Relaxed structures: MnFe3

Films of MnFe3 with (11-20) faces were cut to different thicknesses. Each has the bulk's composition, and bare surfaces. Indices refer to the conventional cell of the ordered crystal (R-3m). On the cubic axes of the simpler crystal in which Mn and Fe aren't told apart, (11-20) is of the type {110}. The in-plane lattice was held at the bulk's, and all atoms relaxed.

The (11-20) surface of MnFe3 (R-3m), 3.6 Å film, relaxed in PBEsol (VASP) (doubtful):
12
Lattice="8.0156 0.0007 0 -0.7285 4.1205 0 0 0 15.4162" pbc="T T F"
Fe 1.818 1.035 6.61
Fe -0.364 2.06 6.614
Fe 5.469 3.086 6.61
Mn 4.008 0 6.655
Fe 0 0 7.708
Fe 5.868 1.003 7.708
Mn 3.644 2.061 7.708
Fe 1.419 3.118 7.708
Mn 4.008 0 8.762
Fe 1.818 1.035 8.807
Fe -0.364 2.06 8.802
Fe 5.469 3.086 8.807

The (11-20) surface of MnFe3 (R-3m), 4.8 Å film, relaxed in PBEsol (VASP) (doubtful):
16
Lattice="8.0156 0.0007 0 -0.7285 4.1205 0 0 0 16.6243" pbc="T T F"
Mn 4.008 0 6.668
Fe 1.795 1.024 6.665
Fe -0.364 2.06 6.663
Fe 5.492 3.098 6.665
Fe 0 0 7.636
Fe 5.826 1.031 7.633
Fe 1.461 3.091 7.633
Mn 3.644 2.061 7.674
Mn 4.008 0 8.95
Fe 1.825 1.03 8.991
Fe -0.364 2.06 8.988
Fe 5.462 3.091 8.991
Fe 0 0 9.962
Fe 5.856 1.037 9.96
Mn 3.644 2.061 9.957
Fe 1.431 3.084 9.96

The (11-20) surface of MnFe3 (R-3m), 6.0 Å film, relaxed in PBEsol (VASP) (doubtful):
20
Lattice="8.0156 0.0007 0 -0.7285 4.1205 0 0 0 17.8324" pbc="T T F"
Mn 4.008 0 6.639
Fe 1.813 1.035 6.636
Fe 5.474 3.086 6.636
Fe -0.364 2.06 6.653
Fe 0 0 7.666
Fe 5.83 1.011 7.657
Mn 3.644 2.061 7.651
Fe 1.458 3.11 7.657
Mn 4.008 0 8.916
Fe 1.823 1.032 8.916
Fe -0.364 2.06 8.916
Fe 5.464 3.089 8.916
Fe 0 0 10.166
Fe 5.83 1.011 10.175
Mn 3.644 2.061 10.181
Fe 1.458 3.11 10.175
Mn 4.008 0 11.193
Fe 1.813 1.035 11.197
Fe -0.364 2.06 11.18
Fe 5.474 3.086 11.197

The (11-20) surface of MnFe3 (R-3m), 7.2 Å film, relaxed in PBEsol (VASP) (doubtful):
24
Lattice="8.0156 0.0007 0 -0.7285 4.1205 0 0 0 19.0405" pbc="T T F"
Mn 4.008 0 6.647
Fe 1.815 1.027 6.649
Fe 5.472 3.094 6.649
Fe -0.364 2.06 6.669
Fe 5.843 1.01 7.643
Mn 3.644 2.061 7.59
Fe 1.444 3.111 7.643
Fe 0 0 7.654
Mn 4.008 0 8.901
Fe 1.831 1.033 8.925
Fe -0.364 2.06 8.929
Fe 5.456 3.088 8.925
Fe 0 0 10.112
Fe 5.821 1.028 10.115
Mn 3.644 2.061 10.139
Fe 1.466 3.093 10.115
Fe 1.808 1.051 11.397
Fe -0.364 2.06 11.386
Fe 5.479 3.071 11.397
Mn 4.008 0 11.45
Fe 0 0 12.371
Fe 5.837 1.034 12.392
Mn 3.644 2.061 12.394
Fe 1.451 3.088 12.392
